Relaxed structures: In2GaAlO6

In In2GaAlO6, one In atom in 6 (4-fold site) was replaced by Cd or Sn. All runs used one cell of 30 atoms, in which the atoms and the lattice relaxed.

Cd substituting for In (4-fold site) in In2GaAlO6 (Cm), 1 in 6, spin-polarized, relaxed in PBEsol (VASP):
30
Lattice="-1.5861 -3.1301 6.2056 -4.4936 -1.5634 -5.9712 6.0808 -4.6948 -0.233" pbc="T T T"
O 0.95 -4.696 -4.698
In -3.204 -3.133 -3.93
O -1.197 -3.125 -3.184
O 2.824 -6.258 -2.623
O -3.256 -4.69 -2.385
Al -1.318 -4.729 -1.893
Al -1.314 -1.536 -1.898
O 0.539 -7.82 -1.52
O 0.543 -4.694 -1.529
Ga 1.51 -6.255 -1.252
Ga 1.516 -3.131 -1.249
O 4.408 -4.688 -1.104
Ga -4.578 -4.694 -1.018
O -1.678 -6.267 -0.872
O -1.642 -3.13 -0.924
O 2.191 -3.13 0.543
O 2.13 -6.237 0.551
O -3.953 -4.713 0.784
In 4.173 -4.711 0.902
In -1.905 -6.247 1.131
Cd -1.981 -3.128 1.099
O -0.601 -4.71 1.444
O -0.592 -1.548 1.424
In 1.299 -7.825 2.019
In 1.288 -4.689 2.037
O 3.3 -4.696 2.784
O -2.781 -3.125 3.056
O 1.229 -6.263 3.568
Al 3.155 -6.257 4.088
O -1.038 -4.697 4.668

Sn substituting for In (4-fold site) in In2GaAlO6 (Cm), 1 in 6, relaxed in PBEsol (VASP):
30
Lattice="-1.6056 -3.1316 6.2617 -4.4422 -1.5658 -5.9989 6.049 -4.699 -0.2634" pbc="T T T"
O 0.956 -4.705 -4.795
In -3.192 -3.14 -3.947
O -1.161 -3.134 -3.177
O 2.815 -6.28 -2.674
O -3.24 -4.695 -2.41
Al -1.307 -4.72 -1.912
Al -1.303 -1.57 -1.905
O 0.556 -7.829 -1.54
O 0.558 -4.703 -1.514
Ga 1.529 -6.27 -1.27
Ga 1.524 -3.131 -1.262
O 4.405 -4.695 -1.178
Ga -4.52 -4.692 -1.007
O -1.648 -6.257 -0.871
O -1.642 -3.139 -0.851
O 2.258 -6.313 0.517
O 2.174 -3.13 0.542
In 4.095 -4.691 0.842
O -3.797 -4.646 0.785
In -1.949 -6.275 1.141
Sn -1.981 -3.134 1.109
O -0.704 -4.635 1.498
O -0.704 -1.627 1.472
In 1.239 -7.83 2.093
In 1.254 -4.69 2.053
O 3.282 -4.698 2.789
O -2.756 -3.137 3.014
O 1.198 -6.253 3.587
Al 3.134 -6.235 4.111
O -1.052 -4.693 4.749
